Ba2CrOF6 (Cc)

The starting structure is that of Ba2TiOF6 (Cc), with Ti replaced by Cr.

VASP relaxed the atoms and the lattice in PBE+U, with PBE PAW potentials (O, F, Cr_pv, Ba_sv_GW), a 520 eV cutoff, Gaussian smearing of 0.05 eV, U = 3.7 eV on Cr d and 4×4×4 k-points along the computed cell's own vectors. r2SCAN was run once at that geometry, with no U, from the same starting spins. Its potential for Cr has the 3p shell in the core. The spins are collinear and spin–orbit coupling is left out, so no moment has an orbital part. An atom's moment is the part within a sphere round it, so the atoms' moments needn't add up to the cell's. In a test, such moments on V to Ni lay typically 0.2 to 0.4 μB from measured ordered moments. In a test, a search of spin orders like the one below ended with antiparallel spins for three in four known antiferromagnets, and with parallel ones for seven in eight ferromagnets.

Computing times, on virtual CPUs of a shared Intel Xeon server
Method | k-points | Work | Runs | Total CPU time
PBE+U (VASP) | 4×4×4 | 1 cell of 20 atoms, relaxed | 4 | 4.5 h
r2SCAN (VASP) | 4×4×4 | 1 cell of 20 atoms, fixed geometry | 1 | 2.1 h
A total includes any relaxation, mostly from another method's geometry, and further runs for band edges, spin states, other properties or references, whose cells and meshes can differ.

The PBE+U formation energy is against the pure elements, each relaxed by the same method but with no U on Cr. It includes the fitted corrections of Wang et al. (2021) that the Materials Project uses: −0.687 eV for each O, −0.462 eV for each F and −1.999 eV for each Cr. In a test on known compounds, such values lay typically 0.05 eV per atom from measured enthalpies, and over 0.18 in one case of ten. It doesn't show whether the crystal is stable against other compounds.

Net spin moment of the 20-atom cell: PBE+U gives 4.00 μB, r2SCAN gives 4.00 μB
Formation energy: PBE+U gives −3.547 eV/atom
Volume: PBE+U gives 15.68 Å³ per atom

In PBE+U the state given has parallel spins, and a gap at the computed k-points. Its spins started with sizes of 4 μB on Cr. The crystal was first relaxed from a start with parallel spins, and one other pattern of signs was then tried at that geometry. The first state is the one given. The other had antiparallel spins that cancel, and lay 155 meV per atom of Cr above it. An order that wasn't tried may lie lower. The relaxation kept the symmetry of the atoms and their starting spins. Any distortions of under 0.02 Å were then averaged out.

The crystal is monoclinic, Cc (No. 9), with a = 11.553 Å, b = 9.396 Å, c = 7.080 Å, β = 125.3°. These and the sites are of the conventional cell, and the computed one has 20 atoms.

Element | Site | Position | Spin moment in PBE+U (μB) | Spin moment in r2SCAN (μB)
O | 4a | 0.1673, 0.5480, 0.1357 | −0.31 | −0.29
F | 4a | 0.1152, 0.0375, 0.8954 | 0.00 | 0.00
F | 4a | 0.4889, 0.0887, 0.2382 | 0.00 | 0.01
F | 4a | 0.2715, 0.3290, 0.0415 | 0.01 | 0.02
F | 4a | 0.0794, 0.3167, 0.2440 | 0.00 | 0.01
F | 4a | 0.3529, 0.5929, 0.0248 | 0.00 | 0.02
F | 4a | 0.3002, 0.1483, 0.7205 | 0.00 | 0.00
Cr | 4a | 0.1734, 0.4969, 0.3938 | 2.32 | 2.23
Ba | 4a | 0.2990, 0.1227, 0.3447 | 0.00 | 0.00
Ba | 4a | 0.0013, 0.1728, 0.5045 | 0.00 | 0.00